Relaxed structures: W5Ir4Ni

Films of W5Ir4Ni with (110) faces were cut to different thicknesses. Each has the bulk's composition, and bare surfaces. The in-plane lattice was held at the bulk's, and all atoms relaxed.

The (110) surface of W5Ir4Ni (P4/mmm), 3.9 Å film, relaxed in r2SCAN:
20
Lattice="19.3011 0 0 0 3.8818 0 0 0 14.933" pbc="T T F"
Ir 1.932 0 6.568
Ir 5.829 0 6.584
Ir 13.472 0 6.584
Ir 17.369 0 6.568
W 0 1.941 6.627
W 3.869 1.941 6.637
W 15.432 1.941 6.637
Ni 9.651 0 6.745
W 7.751 1.941 6.65
W 11.55 1.941 6.65
Ni 9.651 1.941 8.188
W 0 0 8.306
W 3.869 0 8.296
W 7.751 0 8.283
W 11.55 0 8.283
W 15.432 0 8.296
Ir 5.829 1.941 8.349
Ir 13.472 1.941 8.349
Ir 1.932 1.941 8.365
Ir 17.369 1.941 8.365

The (110) surface of W5Ir4Ni (P4/mmm), 3.9 Å film, relaxed in PBEsol:
20
Lattice="19.2432 0 0 0 3.866 0 0 0 14.933" pbc="T T F"
Ir 1.927 0 6.575
Ir 5.813 0 6.591
Ir 13.43 0 6.591
Ir 17.316 0 6.575
W 0 1.933 6.623
W 3.86 1.933 6.633
W 7.735 1.933 6.647
W 11.509 1.933 6.647
W 15.383 1.933 6.633
Ni 9.622 0 6.74
Ni 9.622 1.933 8.193
W 0 0 8.31
W 3.86 0 8.3
W 7.735 0 8.286
W 11.509 0 8.286
W 15.383 0 8.3
Ir 5.813 1.933 8.342
Ir 13.43 1.933 8.342
Ir 1.927 1.933 8.358
Ir 17.316 1.933 8.358

The (110) surface of W5Ir4Ni (P4/mmm), 5.8 Å film, relaxed in r2SCAN:
30
Lattice="19.3011 0 0 0 3.8818 0 0 0 16.866" pbc="T T F"
W 0 1.941 6.507
W 3.869 1.941 6.514
W 15.432 1.941 6.514
Ir 1.938 0 6.57
Ir 5.866 0 6.575
Ir 13.435 0 6.575
Ir 17.363 0 6.57
W 7.748 1.941 6.581
W 11.553 1.941 6.581
Ni 9.651 0 6.735
W 0 0 8.433
W 3.893 0 8.433
W 7.805 0 8.433
W 11.496 0 8.433
W 15.408 0 8.433
Ir 1.94 1.941 8.433
Ir 5.831 1.941 8.433
Ni 9.651 1.941 8.433
Ir 13.47 1.941 8.433
Ir 17.361 1.941 8.433
Ni 9.651 0 10.131
Ir 1.938 0 10.296
Ir 5.866 0 10.291
Ir 13.435 0 10.291
Ir 17.363 0 10.296
W 7.748 1.941 10.285
W 11.553 1.941 10.285
W 0 1.941 10.359
W 3.869 1.941 10.352
W 15.432 1.941 10.352

The (110) surface of W5Ir4Ni (P4/mmm), 5.8 Å film, relaxed in PBEsol:
30
Lattice="19.2432 0 0 0 3.866 0 0 0 16.866" pbc="T T F"
W 0 1.933 6.514
W 3.858 1.933 6.517
W 15.385 1.933 6.517
Ir 1.938 0 6.579
Ir 5.853 0 6.582
Ir 13.391 0 6.582
Ir 17.305 0 6.579
W 7.727 1.933 6.582
W 11.516 1.933 6.582
Ni 9.622 0 6.731
W 0 0 8.433
W 3.883 0 8.433
W 7.788 0 8.433
W 11.456 0 8.433
W 15.36 0 8.433
Ir 1.934 1.933 8.433
Ir 5.813 1.933 8.433
Ni 9.622 1.933 8.433
Ir 13.43 1.933 8.433
Ir 17.309 1.933 8.433
Ni 9.622 0 10.135
Ir 1.938 0 10.287
Ir 5.853 0 10.284
Ir 13.391 0 10.284
Ir 17.305 0 10.287
W 3.858 1.933 10.349
W 7.727 1.933 10.284
W 11.516 1.933 10.284
W 15.385 1.933 10.349
W 0 1.933 10.352
